Relaxed structures: WSi2C3

One point defect at a time was put into WSi2C3: C vacancy (next to 3 Si and 1 W); C vacancy (next to 4 Si); H interstitial. The perfect cell has 24 atoms. Its lattice was held, and the atoms relaxed.

A neutral C vacancy (next to 3 Si and 1 W) in WSi2C3 (P3m1), 24-atom cell, relaxed in r2SCAN (VASP):
{"group": "P3m1", "cell": {"a": 6.192, "c": 8.094}, "sites": [["C", "1b", "1/3", "2/3", 0.6363], ["C", "1c", "2/3", "1/3", 0.3362], ["C", "3d", 0.1635, 0.3269, 0.3245], ["C", "3d", 0.3289, 0.1644, 0.6452], ["C", "3d", 0.5023, 0.0046, 0.0233], ["Si", "1b", "1/3", "2/3", 0.3923], ["Si", "1c", "2/3", "1/3", 0.1005], ["Si", "3d", 0.1656, 0.3311, 0.0779], ["Si", "3d", 0.332, 0.166, 0.4075], ["W", "1a", 0, 0, 0.8017], ["W", "3d", 0.0013, 0.5006, 0.7592]]}

A neutral C vacancy (next to 3 Si and 1 W) in WSi2C3 (P3m1), 24-atom cell, relaxed in PBEsol (GPAW):
{"group": "P3m1", "cell": {"a": 6.18, "c": 8.088}, "sites": [["C", "1b", "1/3", "2/3", 0.6349], ["C", "1c", "2/3", "1/3", 0.3361], ["C", "3d", 0.1633, 0.3267, 0.3242], ["C", "3d", 0.3248, 0.1624, 0.6465], ["C", "3d", 0.5021, 0.0042, 0.0209], ["Si", "1b", "1/3", "2/3", 0.3924], ["Si", "1c", "2/3", "1/3", 0.0998], ["Si", "3d", 0.1648, 0.3296, 0.0795], ["Si", "3d", 0.3323, 0.1662, 0.4085], ["W", "1a", 0, 0, 0.8004], ["W", "3d", 0.0019, 0.5009, 0.7592]]}

A neutral C vacancy (next to 3 Si and 1 W) in WSi2C3 (P3m1), 24-atom cell, relaxed in TM (VASP):
{"group": "P3m1", "cell": {"a": 6.158, "c": 8.087}, "sites": [["C", "1b", "1/3", "2/3", 0.6316], ["C", "1c", "2/3", "1/3", 0.3367], ["C", "3d", 0.1631, 0.3262, 0.3237], ["C", "3d", 0.325, 0.1625, 0.6442], ["C", "3d", 0.5024, 0.0048, 0.0237], ["Si", "1b", "1/3", "2/3", 0.3906], ["Si", "1c", "2/3", "1/3", 0.1013], ["Si", "3d", 0.1644, 0.3288, 0.0791], ["Si", "3d", 0.3322, 0.1661, 0.4079], ["W", "1a", 0, 0, 0.8034], ["W", "3d", 0.0021, 0.5011, 0.7602]]}

A neutral C vacancy (next to 4 Si) in WSi2C3 (P3m1), 24-atom cell, relaxed in r2SCAN (VASP):
{"group": "P3m1", "cell": {"a": 6.192, "c": 8.094}, "sites": [["C", "1b", "1/3", "2/3", 0.0249], ["C", "1c", "2/3", "1/3", 0.6472], ["C", "3d", 0.1665, 0.333, 0.6364], ["C", "3d", 0.3422, 0.1711, 0.0283], ["C", "3d", 0.5019, 0.0037, 0.3328], ["Si", "1a", 0, 0, 0.0159], ["Si", "1c", "2/3", "1/3", 0.4148], ["Si", "3d", 0.0022, 0.5011, 0.0974], ["Si", "3d", 0.1732, 0.3464, 0.4111], ["W", "1b", "1/3", "2/3", 0.759], ["W", "3d", 0.3225, 0.1612, 0.7629]]}

A neutral C vacancy (next to 4 Si) in WSi2C3 (P3m1), 24-atom cell, relaxed in PBEsol (GPAW):
{"group": "P3m1", "cell": {"a": 6.18, "c": 8.088}, "sites": [["C", "1b", "1/3", "2/3", 0.0221], ["C", "1c", "2/3", "1/3", 0.6468], ["C", "3d", 0.1659, 0.3319, 0.638], ["C", "3d", 0.3426, 0.1713, 0.0266], ["C", "3d", 0.5017, 0.0033, 0.3327], ["Si", "1a", 0, 0, 0.0184], ["Si", "1c", "2/3", "1/3", 0.4139], ["Si", "3d", 0.0027, 0.5013, 0.0973], ["Si", "3d", 0.1715, 0.3429, 0.4111], ["W", "1b", "1/3", "2/3", 0.7594], ["W", "3d", 0.3251, 0.1626, 0.7636]]}

A neutral C vacancy (next to 4 Si) in WSi2C3 (P3m1), 24-atom cell, relaxed in TM (VASP):
{"group": "P3m1", "cell": {"a": 6.158, "c": 8.087}, "sites": [["C", "1b", "1/3", "2/3", 0.0244], ["C", "1c", "2/3", "1/3", 0.645], ["C", "3d", 0.1649, 0.3297, 0.6349], ["C", "3d", 0.3419, 0.171, 0.03], ["C", "3d", 0.5019, 0.0037, 0.3321], ["Si", "1a", 0, 0, 0.0182], ["Si", "1c", "2/3", "1/3", 0.4135], ["Si", "3d", 0.0028, 0.5014, 0.0974], ["Si", "3d", 0.172, 0.3439, 0.4099], ["W", "1b", "1/3", "2/3", 0.7597], ["W", "3d", 0.3251, 0.1625, 0.7648]]}

A neutral H interstitial in WSi2C3 (P3m1), 24-atom cell, relaxed in r2SCAN (VASP):
{"group": "P3m1", "cell": {"a": 6.192, "c": 8.094}, "sites": [["C", "1a", 0, 0, 0.6187], ["C", "1b", "1/3", "2/3", 0.3347], ["C", "1c", "2/3", "1/3", 0.0226], ["C", "3d", 0.1675, 0.3349, 0.0256], ["C", "3d", 0.3361, 0.1681, 0.3313], ["C", "3d", 0.5017, 0.0034, 0.6446], ["H", "1a", 0, 0, 0.8679], ["Si", "1a", 0, 0, 0.3958], ["Si", "1b", "1/3", "2/3", 0.0976], ["Si", "3d", 0.3355, 0.1678, 0.0959], ["Si", "3d", 0.5, 0, 0.4075], ["W", "1c", "2/3", "1/3", 0.7615], ["W", "3d", 0.1609, 0.3218, 0.7604]]}

A neutral H interstitial in WSi2C3 (P3m1), 24-atom cell, relaxed in PBEsol (GPAW):
{"group": "P3m1", "cell": {"a": 6.18, "c": 8.088}, "sites": [["C", "1a", 0, 0, 0.621], ["C", "1b", "1/3", "2/3", 0.3343], ["C", "1c", "2/3", "1/3", 0.0207], ["C", "3d", 0.1673, 0.3347, 0.0235], ["C", "3d", 0.3362, 0.1681, 0.3312], ["C", "3d", 0.5016, 0.0032, 0.6453], ["H", "1a", 0, 0, 0.8706], ["Si", "1a", 0, 0, 0.3963], ["Si", "1b", "1/3", "2/3", 0.0972], ["Si", "3d", 0, 0.5, 0.4079], ["Si", "3d", 0.3357, 0.1678, 0.0955], ["W", "1c", "2/3", "1/3", 0.7623], ["W", "3d", 0.1617, 0.3234, 0.7609]]}

A neutral H interstitial in WSi2C3 (P3m1), 24-atom cell, relaxed in TM (VASP):
{"group": "P3m1", "cell": {"a": 6.158, "c": 8.087}, "sites": [["C", "1a", 0, 0, 0.6191], ["C", "1b", "1/3", "2/3", 0.3345], ["C", "1c", "2/3", "1/3", 0.0228], ["C", "3d", 0.1677, 0.3353, 0.0259], ["C", "3d", 0.3361, 0.168, 0.3309], ["C", "3d", 0.5016, 0.0031, 0.6426], ["H", "1a", 0, 0, 0.871], ["Si", "1a", 0, 0, 0.3954], ["Si", "1b", "1/3", "2/3", 0.0984], ["Si", "3d", 0.3356, 0.1678, 0.0957], ["Si", "3d", 0.5, 0.0001, 0.4068], ["W", "1c", "2/3", "1/3", 0.7627], ["W", "3d", 0.1618, 0.3236, 0.7617]]}
